Relaxed structures: MgZnSn2O6

One point defect at a time was put into MgZnSn2O6: O vacancy (site 1 of 2); Mg-on-Zn antisite. The perfect cell has 40 atoms. Its lattice was held, and the atoms relaxed.

A neutral O vacancy (site 1 of 2) in MgZnSn2O6 (R3), 40-atom cell, relaxed in PBE (VASP):
39
Lattice="5.3504 -3.0891 4.7683 0 6.1782 4.7683 -5.3504 -3.0891 4.7683" pbc="T T T"
Sn -0.011 -0.007 2.098
O 0.725 -1.397 3.619
O -1.576 0.029 3.626
O 0.833 1.396 3.563
Zn -2.785 -1.527 4.169
Zn -0.006 3.149 4.289
Zn 2.662 -1.609 4.369
Mg 0.105 0.152 5.028
O -3.488 -2.967 6.003
O 1.902 -2.947 6.021
O 4.308 -1.546 6.048
O -3.373 -0.217 5.966
O -0.81 1.664 6.036
O 1.633 3.073 6.018
O -0.795 4.485 6.006
O 1.819 -0.125 6.075
Sn -0.115 -2.946 6.709
Sn -2.674 1.511 6.874
Sn 2.696 1.538 6.904
Sn -2.67 -1.615 7.438
Sn 2.654 -1.559 7.436
Sn 0.006 3.085 7.407
O 0.702 -4.436 8.276
O -1.899 0.107 8.312
O -4.255 1.606 8.337
O 0.844 -1.715 8.402
O 3.429 0.122 8.376
O 1.094 1.62 8.375
O -1.833 2.924 8.37
O 3.542 2.885 8.36
O -1.684 -3.092 8.459
Zn 0.021 0.013 9.093
Mg -0.02 -3.1 9.813
Mg -2.669 1.525 9.877
Mg 2.675 1.537 9.893
O -0.8 1.362 10.715
O -0.802 -1.441 10.805
O 1.661 -0.019 10.793
Sn 0.001 0.034 12.135

A neutral Mg-on-Zn antisite in MgZnSn2O6 (R3), 40-atom cell, relaxed in PBE (VASP):
{"group": "R3", "cell": {"a": 10.701, "c": 14.305}, "sites": [["Mg", "3a", 0, 0, 0.3573], ["Mg", "3a", 0, 0, 0.6424], ["Mg", "9b", 0.1668, 0.833, 0.6904], ["O", "9b", 0.0049, 0.6516, 0.2497], ["O", "9b", 0.0058, 0.1523, 0.2503], ["O", "9b", 0.0146, 0.334, 0.0864], ["O", "9b", 0.0151, 0.185, 0.5827], ["O", "9b", 0.0151, 0.8342, 0.0867], ["O", "9b", 0.1512, 0.149, 0.7518], ["O", "9b", 0.1652, 0.681, 0.0857], ["O", "9b", 0.1716, 0.4852, 0.5837], ["Sn", "3a", 0, 0, 0.1478], ["Sn", "3a", 0, 0, 0.8521], ["Sn", "9b", 0.0001, 0.5, 0.1475], ["Sn", "9b", 0.1665, 0.3342, 0.1836], ["Zn", "9b", 0.1669, 0.8326, 0.9683]]}
